Crystal record: Au3Pd2Cu2Al2 (P3m1)

This crystal was built from Au3Ag2Cu2In2 (P3m1; itself made from AuIn2 by substitution) by replacing In by Al, then replacing Ag by Pd.

How was it computed?
We optimised the atoms and lattice with plane-wave PBEsol in GPAW, keeping the symmetry. For comparison we relaxed it with the machine-learned potential SevenNet-0.

Computing times, on virtual CPUs of a shared server
Method | k-points | One run
PBEsol (GPAW) | 8×8×4 | 1.7 min on 6 CPUs
SevenNet-0 | n/a | under 1 s on 1 CPU
One run is the wall time to compute the 9-atom cell from scratch, at fixed geometry with those k-points, plus any analysis of its bands, orbitals and charges, which differs between methods.

An atom moved by 0.9 Å as the cell relaxed, so its bonds may not be those that it was built with. A machine-learned potential finds that this structure, once disturbed, distorts and gains at least 14 meV per atom. The density of states is a broadened average over interpolated bands, and can be 20% or more from the value at the Fermi level itself.

What does the calculation predict?
Method | Formation energy (eV/atom) | Volume per atom (Å³) | Density of states at E_F (states/eV per atom)
PBEsol | −0.369 | 14.83 | 0.34
SevenNet-0 | −0.362 | 15.32 | n/a

It has no band gap in PBEsol.

What is known of its stability?
At 0 K, SevenNet-0 finds it unstable against strain.

Where are the atoms?
The crystal is trigonal (P3m1). Its primitive cell in JSON:
{"lattice_angstrom": [[4.3284, 0.0, 0.0], [-2.1642, 3.7485, 0.0], [0.0, 0.0, 8.2249]], "species": ["Cu", "Cu", "Pd", "Pd", "Al", "Al", "Au", "Au", "Au"], "fractional": [[0.0, 0.0, 0.6685], [0.3333, 0.6667, 0.7756], [0.6667, 0.3333, 0.5254], [0.0, 0.0, 0.3455], [0.6667, 0.3333, 0.2172], [0.3333, 0.6667, 0.4715], [0.0, 0.0, 0.9926], [0.6667, 0.3333, 0.8564], [0.3333, 0.6667, 0.1474]]}